Relaxed structures: Pd4Se

Films of Pd4Se with (001) faces were cut to different thicknesses. Each has the bulk's composition, and bare surfaces. The in-plane lattice was held at the bulk's, and all atoms relaxed.

The (001) surface of Pd4Se (P-421c), 5.6 Å film, relaxed in r2SCAN (VASP):
10
Lattice="5.2778 0 0 0 5.2778 0 0 0 17.5607" pbc="T T F"
Se 0 0 6.151
Pd 4.024 1.87 7.095
Pd 1.253 3.407 7.095
Pd 1.455 0.817 7.845
Pd 3.823 4.461 7.845
Pd 4.094 1.822 9.715
Pd 1.184 3.456 9.715
Pd 1.385 0.768 10.465
Pd 3.892 4.509 10.465
Se 2.639 2.639 11.41

The (001) surface of Pd4Se (P-421c), 8.5 Å film, relaxed in r2SCAN (VASP):
15
Lattice="5.2778 0 0 0 5.2778 0 0 0 20.3788" pbc="T T F"
Pd 4.021 2.031 6.674
Pd 1.257 3.247 6.674
Se 0 0 7.133
Pd 1.895 1.144 8.227
Pd 3.383 4.134 8.227
Pd 4.572 1.364 9.294
Pd 0.706 3.914 9.294
Se 2.639 2.639 10.189
Pd 1.364 0.706 11.085
Pd 3.914 4.572 11.085
Pd 4.134 1.895 12.152
Pd 1.144 3.383 12.152
Se 0 0 13.246
Pd 2.031 1.257 13.705
Pd 3.247 4.021 13.705

The (001) surface of Pd4Se (P-421c), 11.3 Å film, relaxed in r2SCAN (VASP):
20
Lattice="5.2778 0 0 0 5.2778 0 0 0 23.1969" pbc="T T F"
Pd 4.028 2.029 6.67
Pd 1.25 3.249 6.67
Se 0 0 7.111
Pd 1.89 1.135 8.209
Pd 3.388 4.143 8.209
Pd 4.584 1.365 9.294
Pd 0.693 3.913 9.294
Se 2.639 2.639 10.129
Pd 1.412 0.706 11.084
Pd 3.866 4.572 11.084
Pd 4.051 1.933 12.113
Pd 1.227 3.345 12.113
Se 0 0 13.068
Pd 1.946 1.274 13.903
Pd 3.332 4.004 13.903
Pd 4.529 1.504 14.988
Pd 0.749 3.774 14.988
Se 2.639 2.639 16.085
Pd 1.389 0.61 16.527
Pd 3.889 4.668 16.527
